MnAg2Sn (Fm-3m)

This crystal was modelled from MnRh2Sn (Fm-3m) by replacing Rh by Ag.

The geometry is from PBE (our DFT code, 420 eV cutoff) under symmetry constraints. Values from the machine-learned potential MACE-MPA-0, r2SCAN+rVV10 (our DFT code) and PBEsol (VASP) follow a separate relaxation.

Computing times, on virtual CPUs of a shared Intel Xeon (Granite Rapids) server
Method | k-points | One run
PBE (our DFT code) | 10×10×10 | 80 s on 1 CPU
PBEsol (VASP) | 10×10×10 | not given
r2SCAN+rVV10 (our DFT code) | 10×10×10 | 83 s on 1 CPU
MACE-MPA-0 | n/a | under 1 s on 1 CPU
One run is the wall time to compute the 4-atom cell from scratch, at fixed geometry with those k-points, plus any analysis of its bands, orbitals and charges, which differs between methods.

A machine-learned potential finds that this structure, once disturbed, distorts and gains at least 54 meV per atom. The density of states is a broadened average over interpolated bands, and can be 20% or more from the value at the Fermi level itself. The formation energy's elemental references include antiferromagnetic fcc Mn. The Fermi velocity is from interpolated bands, which at times puts it 10 to 20% too low. Bulk MnAg2Sn was computed with parallel spins. At its relaxed geometry under PBE, the lower of two antiparallel starts ends about 90 meV per magnetic atom higher, and no other order was tried.

data_MnAg2Sn
_symmetry_space_group_name_H-M 'Fm-3m'
_symmetry_Int_Tables_number 225
_cell_length_a 6.7
_cell_length_b 6.7
_cell_length_c 6.7
_cell_angle_alpha 90
_cell_angle_beta 90
_cell_angle_gamma 90
loop_
_atom_site_label
_atom_site_fract_x
_atom_site_fract_y
_atom_site_fract_z
Mn1 0 0 0
Ag1 0.25 0.25 0.25
Sn1 0 0 0.5

Property | PBE | MACE-MPA-0 | r2SCAN+rVV10 | PBEsol
Formation energy (eV/atom) | 0.164 | 0.132 | 0.056 | 0.170
Spin moment per atom (μB) | 1.05 | n/a | 1.08 | 1.03
Volume per atom (Å³) | 18.80 | 18.76 | 18.14 | 17.65
Density of states at E_F (states/eV per atom) | 0.34 | n/a | 0.24 | 0.34
Highest phonon at Γ (cm⁻¹) | 133 | 132 | n/a | 147
Mean Fermi velocity (10⁵ m/s) | 7.1 | n/a | 9.0 | 7.1

It has no band gap in PBE.

At 0 K, PBE finds almost no stiffness against one strain. In PBE it is unstable against its elements.